Relaxed structures: RbCu2VS4

In RbCu2VS4, one S atom in 16 (next to 2 Cu and 1 V) was replaced by O or P. All runs used one cell of 32 atoms, in which the atoms and the lattice relaxed.

O substituting for S (next to 2 Cu and 1 V) in RbCu2VS4 (Ama2), 1 in 16, relaxed in HSE06:
32
Lattice="7.515 -0.0092 5.3865 -7.5771 0.0162 5.4704 0.0007 -9.281 2.7083" pbc="T T T"
O 0.534 -1.774 2.358
Cu 0.042 -9.167 4.074
V -1.903 -7.342 4.094
Cu 2.008 -1.896 4.093
S -3.675 -7.328 5.333
S -0.123 -7.294 5.331
S 3.876 -7.319 5.274
S 1.735 -3.687 5.45
Rb -2.008 -3.413 5.493
Rb 5.652 -3.393 5.472
S -5.665 -0.124 5.5
S 1.846 -0.144 5.531
S -5.885 -3.683 5.612
V 1.787 -1.981 6.739
Cu 5.634 -7.393 6.759
Cu -1.901 -7.335 6.798
V -5.739 -1.899 6.823
Cu 3.733 -0.057 6.873
Cu -3.805 0.001 6.865
S 3.556 -2.064 7.992
S -3.901 -1.987 8.01
S 0.022 -1.989 7.984
S 5.626 -9.171 8.245
Rb -5.691 -5.913 8.198
Rb 1.837 -5.854 8.188
S 5.607 -5.621 8.229
S -1.921 -9.116 8.255
S -1.912 -5.575 8.276
V -1.924 -7.316 9.512
Cu 1.772 -1.975 9.473
Cu -0.04 -9.268 9.577
S -0.161 -7.31 10.764

O substituting for S (next to 2 Cu and 1 V) in RbCu2VS4 (Ama2), 1 in 16, relaxed in PBEsol:
32
Lattice="7.2772 -0.0024 5.259 -7.3454 0.0152 5.3524 -0.0059 -9.0497 2.6418" pbc="T T T"
O 0.439 -1.738 2.363
Cu 1.842 -1.852 3.946
Cu 0.036 -8.997 4.016
V -1.839 -7.149 4.003
S -3.631 -7.158 5.245
S 3.688 -7.132 5.203
S -0.058 -7.146 5.264
S 1.646 -3.65 5.266
Rb -1.951 -3.308 5.34
Rb 5.475 -3.305 5.333
S -5.663 -3.656 5.45
S -5.496 -0.091 5.35
S 1.776 -0.1 5.351
Cu 5.465 -7.189 6.602
Cu -1.855 -7.135 6.644
V 1.722 -1.946 6.579
V -5.559 -1.872 6.685
Cu -3.692 0.011 6.721
Cu 3.61 -0.05 6.69
S 3.506 -1.999 7.842
S -3.727 -1.914 7.899
S -0.043 -1.918 7.857
S 5.45 -8.978 8.007
S -1.875 -8.915 8.033
Rb -5.52 -5.766 8.009
Rb 1.782 -5.702 7.972
S -1.868 -5.357 8.036
S 5.449 -5.412 7.998
V -1.876 -7.098 9.298
Cu 1.726 -1.927 9.261
Cu -0.045 -9.024 9.355
S -0.097 -7.119 10.559

O substituting for S (next to 2 Cu and 1 V) in RbCu2VS4 (Ama2), 1 in 16, relaxed in r2SCAN:
32
Lattice="7.3716 -0.0107 5.3156 -7.4427 0.0237 5.4127 0.0038 -9.1816 2.6709" pbc="T T T"
O 0.465 -1.753 2.372
V -1.848 -7.256 4.048
Cu 1.864 -1.863 4
Cu 0.036 -9.125 4.067
S -3.644 -7.259 5.29
S -0.068 -7.264 5.317
S 3.77 -7.249 5.25
S 1.664 -3.671 5.327
Rb -1.979 -3.356 5.393
Rb 5.539 -3.357 5.379
S -5.57 -0.097 5.429
S 1.795 -0.114 5.428
S -5.745 -3.669 5.516
Cu -1.871 -7.254 6.718
Cu 5.55 -7.313 6.674
V 1.742 -1.969 6.651
V -5.636 -1.886 6.759
Cu -3.744 0.014 6.801
Cu 3.655 -0.049 6.769
S 3.53 -2.021 7.917
S -0.023 -1.94 7.932
Rb 1.815 -5.786 8.049
S -3.804 -1.929 7.978
S 5.529 -9.103 8.113
S -1.894 -9.034 8.139
Rb -5.581 -5.845 8.089
S -1.88 -5.47 8.129
S 5.547 -5.528 8.089
V -1.89 -7.21 9.401
Cu 1.746 -1.943 9.363
Cu -0.04 -9.159 9.462
S -0.109 -7.236 10.664

O substituting for S (next to 2 Cu and 1 V) in RbCu2VS4 (Ama2), 1 in 16, relaxed in r2SCAN+D3(BJ):
32
Lattice="7.246 -0.0393 5.2753 -7.3268 0.053 5.3866 0.037 -9.0134 2.6539" pbc="T T T"
O 0.414 -1.781 2.352
V -1.772 -7.085 4.025
Cu 1.791 -1.875 3.96
Cu 0.059 -8.983 4.064
S 3.719 -7.086 5.226
S -3.575 -7.068 5.257
S -0.001 -7.12 5.301
S 1.606 -3.675 5.289
Rb -1.96 -3.272 5.341
Rb 5.453 -3.313 5.354
S -5.491 -0.081 5.395
S 1.748 -0.124 5.371
S -5.641 -3.646 5.473
Cu 5.505 -7.161 6.628
V 1.697 -1.972 6.602
Cu -1.809 -7.078 6.679
V -5.556 -1.871 6.719
Cu 3.582 -0.055 6.726
S 3.489 -2.024 7.863
S -0.062 -1.934 7.89
S 5.462 -8.952 8.041
Rb -5.45 -5.714 8.041
Rb 1.827 -5.686 7.985
S 5.528 -5.383 8.036
S -3.735 -1.91 7.95
S -1.848 -8.853 8.083
S -1.808 -5.294 8.078
V -1.828 -7.031 9.345
Cu 1.713 -1.943 9.298
Cu -3.661 -8.979 9.443
Cu -0.016 -8.99 9.414
S -0.045 -7.069 10.601

P substituting for S (next to 2 Cu and 1 V) in RbCu2VS4 (Ama2), 1 in 16, spin-polarized, relaxed in HSE06:
32
Lattice="7.5784 -0.034 5.4734 -7.5427 0.0085 5.4246 0.0358 -9.2813 2.7462" pbc="T T T"
Cu -0.047 -0.065 1.387
P 0.12 -1.887 2.71
V -1.85 -7.313 4.066
Cu 1.912 -2.039 4.093
S -0.085 -7.367 5.311
S -3.619 -7.285 5.312
S 3.968 -7.287 5.338
Rb -1.871 -3.378 5.498
Rb 5.639 -3.394 5.457
S 1.911 -0.223 5.549
S -5.636 -0.12 5.54
S 1.972 -3.753 5.611
S -5.81 -3.669 5.59
Cu -1.846 -7.373 6.791
Cu 5.735 -7.347 6.816
V 1.923 -2.002 6.834
V -5.632 -1.921 6.805
Cu 0.022 -0.036 6.872
Cu 3.795 -0.026 6.89
S -3.844 -1.983 8.038
S 0.138 -2.007 8.052
S 3.676 -1.989 8.09
Rb -5.6 -5.895 8.195
S -1.826 -9.139 8.283
S 5.705 -9.141 8.276
Rb 1.94 -5.918 8.257
S -1.788 -5.601 8.261
S 5.767 -5.602 8.313
V -1.806 -7.325 9.52
Cu 1.881 -1.949 9.549
Cu -3.695 -9.27 9.621
S -0.037 -7.324 10.765

P substituting for S (next to 2 Cu and 1 V) in RbCu2VS4 (Ama2), 1 in 16, spin-polarized, relaxed in PBEsol:
32
Lattice="7.3163 -0.0331 5.3542 -7.2999 0.0118 5.3316 0.032 -9.045 2.6896" pbc="T T T"
Cu -0.046 -0.06 1.38
P 0.044 -1.878 2.679
V -1.791 -7.091 3.994
Cu 1.843 -1.986 4.015
S -0.026 -7.189 5.267
S -3.572 -7.097 5.252
S 3.753 -7.116 5.273
Rb 5.477 -3.312 5.347
S -5.562 -3.662 5.413
S 1.895 -3.72 5.45
Rb -1.84 -3.289 5.376
S 1.831 -0.175 5.399
S -5.466 -0.098 5.403
Cu -1.8 -7.162 6.666
Cu 5.529 -7.137 6.677
V 1.848 -1.969 6.697
V -5.462 -1.918 6.681
Cu 0.008 -0.027 6.741
S -3.664 -1.927 7.935
S 0.06 -1.942 7.94
Rb -5.436 -5.726 8.031
S 3.617 -1.923 7.963
S -1.787 -8.933 8.087
S 5.506 -8.929 8.07
Rb 1.859 -5.765 8.067
S -1.762 -5.381 8.062
S 5.566 -5.377 8.096
V -1.771 -7.108 9.342
Cu 3.691 -9.064 9.434
Cu -3.596 -9.041 9.437
Cu 1.823 -1.923 9.357
S 0.007 -7.136 10.604

P substituting for S (next to 2 Cu and 1 V) in RbCu2VS4 (Ama2), 1 in 16, spin-polarized, relaxed in r2SCAN:
32
Lattice="7.4299 -0.0447 5.4143 -7.4092 0.0187 5.386 0.0445 -9.1873 2.7221" pbc="T T T"
Cu -0.046 -0.068 1.394
P 0.072 -1.879 2.701
V -1.805 -7.215 4.04
Cu 1.861 -2.007 4.054
S -0.034 -7.31 5.31
S -3.586 -7.221 5.304
S 3.852 -7.238 5.324
Rb 5.552 -3.377 5.396
Rb -1.873 -3.345 5.433
S -5.653 -3.669 5.48
S 1.916 -3.746 5.513
S 1.862 -0.194 5.478
S -5.543 -0.1 5.475
Cu -1.807 -7.295 6.74
Cu 5.63 -7.279 6.755
V 1.873 -1.996 6.77
V -5.541 -1.925 6.75
Cu 0.011 -0.03 6.817
S 0.083 -1.964 8.016
S 3.644 -1.957 8.039
S -3.743 -1.941 8.011
Rb 1.91 -5.864 8.146
Rb -5.497 -5.816 8.107
S -1.798 -9.063 8.198
S 5.603 -9.072 8.18
S -1.763 -5.506 8.154
S 5.663 -5.513 8.194
V -1.778 -7.23 9.445
Cu -3.634 -9.175 9.545
Cu 3.762 -9.217 9.545
Cu 1.847 -1.936 9.458
S 0.002 -7.263 10.711

P substituting for S (next to 2 Cu and 1 V) in RbCu2VS4 (Ama2), 1 in 16, spin-polarized, relaxed in r2SCAN+D3(BJ):
32
Lattice="7.3079 -0.0581 5.3816 -7.2901 0.0295 5.3568 0.0587 -9.0194 2.7091" pbc="T T T"
Cu -0.049 -0.068 1.393
P 0.038 -1.882 2.688
V -1.756 -7.043 4.018
Cu 1.824 -2.01 4.031
S 0.013 -7.147 5.287
S 3.778 -7.078 5.301
S -3.536 -7.047 5.282
S -5.559 -3.659 5.445
Rb -1.854 -3.285 5.403
Rb 5.457 -3.325 5.365
S 1.829 -0.2 5.434
S -5.455 -0.095 5.434
S 1.867 -3.747 5.477
Cu -1.76 -7.127 6.703
Cu 5.555 -7.118 6.716
V 1.837 -1.999 6.73
V -5.455 -1.918 6.713
Cu 0.009 -0.031 6.791
S 0.051 -1.961 7.978
S 3.609 -1.964 7.996
S -3.661 -1.932 7.978
S -1.756 -8.892 8.142
S 5.524 -8.91 8.119
Rb 1.899 -5.769 8.09
Rb -5.387 -5.703 8.057
S 5.594 -5.356 8.144
S -1.714 -5.341 8.106
V -1.733 -7.062 9.393
Cu 1.817 -1.942 9.402
Cu 3.714 -9.057 9.504
Cu -3.562 -9.003 9.509
S 0.045 -7.099 10.659
